Relaxed structures: Sn2GeSi3N8

In Sn2GeSi3N8, one Si atom in 6 (site 1 of 2) was replaced by Al or In. All runs used one cell of 28 atoms, in which the atoms and the lattice relaxed.

Al substituting for Si (site 1 of 2) in Sn2GeSi3N8 (C2), 1 in 6, spin-polarized, relaxed in PBE (VASP):
28
Lattice="4.8573 -0.0046 -4.9036 0.0229 -6.9039 0.0161 -4.9479 0.028 -4.9951" pbc="T T T"
Ge -0.082 -1.032 -9.859
N -0.941 -6.828 -8.608
N -1.275 -3.463 -8.233
Si 0.453 -3.447 -7.908
Si 2.371 -5.881 -7.403
Si -0.609 0.014 -6.899
N 1.142 0.011 -6.58
N -1.504 -1.426 -6.378
N 3.429 -4.885 -6.347
N 0.791 -3.347 -6.205
N -1.147 -5.489 -6.01
N 3.765 -2.071 -5.983
Sn -3.115 -5.133 -5.557
Sn 1.789 -1.688 -5.576
Ge -0.005 -4.465 -4.949
Sn 3.087 -5.146 -4.312
Sn -1.876 -1.665 -4.347
N 1.133 -5.456 -3.91
N -3.829 -2.075 -3.907
N -0.855 -3.341 -3.7
N 1.477 -1.509 -3.558
N -3.493 -4.851 -3.539
N -1.351 -6.875 -3.33
Al 0.464 -0.01 -2.952
Si 2.457 -2.473 -2.468
Si -0.512 -3.453 -1.977
N 1.239 -3.481 -1.643
N 0.906 -6.866 -1.122

In substituting for Si (site 1 of 2) in Sn2GeSi3N8 (C2), 1 in 6, spin-polarized, relaxed in PBE (VASP):
28
Lattice="4.9782 -0.0172 -5.0092 0.0548 -6.9049 0.03 -4.9895 0.0608 -5.0215" pbc="T T T"
Ge -0.025 -1.008 -9.899
N 1.086 -2.093 -8.911
N -0.895 -6.802 -8.661
N 1.454 -4.82 -8.529
N -1.186 -3.497 -8.309
Si 0.529 -3.444 -7.996
Si -2.414 -2.495 -7.563
Si 2.428 -5.858 -7.502
Si -0.543 -6.868 -6.92
N 1.233 -6.863 -6.61
N -1.472 -1.434 -6.472
N 0.87 -3.31 -6.311
N -1.082 -5.456 -6.032
N -3.969 0.049 -5.959
Sn 1.928 -1.687 -5.734
Sn -3.047 -5.092 -5.51
Ge 0.066 -4.362 -5.03
Sn -1.977 -1.652 -4.468
Sn 3.238 -5.147 -4.445
N 1.267 -5.32 -4.049
N -0.82 -3.269 -3.751
N 1.67 -1.651 -3.711
N -1.526 -6.851 -3.425
In 0.459 -0.051 -2.949
Si -0.47 -3.441 -2.017
N 1.305 -3.521 -1.686
N -1.399 -4.879 -1.481
N -1.047 -2.038 -1.102
